Relaxed structures: VCoSi

Films of VCoSi with (110) faces were cut to different thicknesses. Each has the bulk's composition, and bare surfaces. Indices refer to the conventional cell of the ordered crystal (F-43m). The in-plane lattice was held at the bulk's, and all atoms relaxed.

The (110) surface of VCoSi (F-43m), 5.7 Å film, relaxed in PBE (VASP):
9
Lattice="5.4169 0 0 0 3.8303 0 0 0 16.8303" pbc="T T F"
Si 1.405 0 6.547
V 4.08 0 6.541
Co 2.715 1.915 6.58
Co 5.337 0 8.415
V 1.316 1.915 8.415
Si 4.031 1.915 8.415
Si 1.405 0 10.283
V 4.08 0 10.289
Co 2.715 1.915 10.251

The (110) surface of VCoSi (F-43m), 7.7 Å film, relaxed in PBE (VASP):
12
Lattice="5.4169 0 0 0 3.8303 0 0 0 18.7455" pbc="T T F"
Si 1.42 0 6.539
V 4.091 0 6.555
Co 2.715 1.915 6.585
Co 5.373 0 8.4
V 1.325 1.915 8.386
Si 4.036 1.915 8.428
Si 1.327 0 10.317
Co 2.665 1.915 10.346
V 4.034 0 10.359
Co 0.006 0 12.16
V 1.382 1.915 12.19
Si 4.128 1.915 12.206

The (110) surface of VCoSi (F-43m), 9.6 Å film, relaxed in PBE (VASP):
15
Lattice="5.4169 0 0 0 3.8303 0 0 0 20.6607" pbc="T T F"
Si 1.427 0 6.544
V 4.099 0 6.549
Co 2.723 1.915 6.581
Co 5.372 0 8.404
V 1.333 1.915 8.394
Si 4.041 1.915 8.422
Si 1.328 0 10.33
V 4.032 0 10.33
Co 2.695 1.915 10.33
Si 4.041 1.915 12.239
Co 5.372 0 12.257
V 1.333 1.915 12.267
Si 1.427 0 14.117
V 4.099 0 14.112
Co 2.723 1.915 14.08

The (110) surface of VCoSi (F-43m), 11.5 Å film, relaxed in PBE (VASP):
18
Lattice="5.4169 0 0 0 3.8303 0 0 0 22.5759" pbc="T T F"
Si 1.429 0 6.54
V 4.102 0 6.549
Co 2.727 1.915 6.583
Co 5.377 0 8.402
V 1.337 1.915 8.39
Si 4.045 1.915 8.426
Si 1.335 0 10.325
V 4.04 0 10.338
Co 2.693 1.915 10.334
Co 5.401 0 12.241
V 1.332 1.915 12.238
Si 4.043 1.915 12.251
Si 1.337 0 14.15
V 4.046 0 14.185
Co 2.668 1.915 14.174
Co 0.018 0 15.993
V 1.393 1.915 16.026
Si 4.137 1.915 16.035
